Relaxed structures: InScN2

Films of InScN2 with (010) faces were cut to different thicknesses. Each has the bulk's composition, and bare surfaces. Indices refer to the conventional cell of the ordered crystal (Cm). On the hexagonal axes of the simpler crystal in which Sc and In aren't told apart, (010) is of the type {11-20}. The in-plane lattice was held at the bulk's, and all atoms relaxed.

The (010) surface of InScN2 (Cm), 3.5 Å film, relaxed in PBEsol:
16
Lattice="10.8803 -0.0002 0 -0.077 6.1064 0 0 0 14.7714" pbc="T T F"
In 10.112 5.916 6.541
N 1.302 0.465 6.555
N 8.119 5.259 6.554
Sc 3.393 0.693 6.863
Sc 6.029 5.031 6.861
N 5.472 0.969 7.03
N 3.949 4.755 7.028
In 7.449 1.336 7.388
In 1.971 4.389 7.384
N 9.428 1.702 7.743
N -0.007 4.022 7.742
Sc 0.627 1.978 7.91
Sc 8.794 3.746 7.909
N 2.717 2.206 8.217
In 4.71 2.863 8.231
N 6.704 3.518 8.216

The (010) surface of InScN2 (Cm), 5.3 Å film, relaxed in PBEsol:
24
Lattice="10.8803 -0.0002 0 -0.077 6.1064 0 0 0 16.5428" pbc="T T F"
Sc 2.845 0.937 6.53
N 5.893 0.991 6.502
N 8.616 5.042 6.516
Sc 5.423 5.104 6.548
N 0.851 0.99 6.568
N 3.462 5.165 6.572
In 7.971 0.885 6.699
In 10.689 5.299 6.664
Sc 0.199 1.993 8.271
N 3.185 2.019 8.271
N 8.905 2.019 8.271
In 5.339 2.091 8.271
N 0.521 4.044 8.271
Sc 8.171 4.003 8.271
In 2.693 4.148 8.271
N 6.08 4.131 8.271
In 7.971 0.885 9.843
In 10.689 5.299 9.878
Sc 2.845 0.937 10.013
N 0.851 0.99 9.975
N 5.893 0.991 10.041
N 8.616 5.042 10.027
Sc 5.423 5.104 9.994
N 3.462 5.165 9.971

The (010) surface of InScN2 (Cm), 7.1 Å film, relaxed in PBEsol:
32
Lattice="10.8803 -0.0002 0 -0.077 6.1064 0 0 0 18.3141" pbc="T T F"
N 5.86 0.969 6.54
N 8.601 5.058 6.488
Sc 2.875 0.945 6.566
N 0.88 0.989 6.595
Sc 5.432 5.082 6.551
N 3.468 5.167 6.602
In 7.943 0.884 6.749
In 10.671 5.318 6.675
Sc 0.134 2.014 8.219
N 8.885 2.042 8.228
Sc 8.151 4.017 8.225
N 0.534 4.056 8.231
In 2.703 4.114 8.235
N 3.203 2.003 8.324
In 5.364 2.073 8.296
N 6.066 4.116 8.264
N 8.605 5.056 9.99
In 10.766 5.126 10.018
Sc 2.749 0.964 10.089
N 6.013 1.003 10.083
N 0.664 1.063 10.05
In 8.182 1.061 10.079
N 3.406 5.096 10.086
Sc 5.535 5.067 10.095
In 5.269 2.265 11.64
In 2.465 3.938 11.565
N 8.946 2.114 11.712
N 6.282 4.042 11.719
Sc 8.277 3.998 11.748
Sc 0.03 2.029 11.763
N 3.199 2.004 11.826
N 0.381 4.023 11.774

The (010) surface of InScN2 (Cm), 8.9 Å film, relaxed in PBEsol:
40
Lattice="10.8803 -0.0002 0 -0.077 6.1064 0 0 0 20.0855" pbc="T T F"
Sc 2.877 0.936 6.541
N 5.853 0.974 6.523
Sc 5.43 5.082 6.543
N 8.601 5.067 6.517
N 0.878 0.981 6.584
N 3.47 5.16 6.589
In 10.672 5.314 6.693
In 7.93 0.892 6.751
Sc 0.136 2.004 8.215
N 8.884 2.052 8.239
N 0.527 4.042 8.246
In 2.699 4.116 8.242
N 3.199 2.006 8.291
In 5.359 2.078 8.295
Sc 8.156 4.029 8.253
N 6.069 4.123 8.271
Sc 2.714 0.983 10.043
N 6.052 1.015 10.043
In 8.231 1.03 10.043
N 0.627 1.055 10.043
N 8.634 5.027 10.043
In -0.064 5.092 10.043
N 3.36 5.117 10.043
Sc 5.452 5.092 10.043
N 3.199 2.006 11.795
In 5.359 2.078 11.79
N 8.884 2.052 11.847
N 0.527 4.042 11.84
Sc 8.156 4.029 11.833
In 2.699 4.116 11.843
N 6.069 4.123 11.814
Sc 0.136 2.004 11.87
In 7.93 0.892 13.335
In 10.672 5.314 13.393
Sc 2.877 0.936 13.544
N 0.878 0.981 13.502
Sc 5.43 5.082 13.542
N 3.47 5.16 13.497
N 5.853 0.974 13.562
N 8.601 5.067 13.568
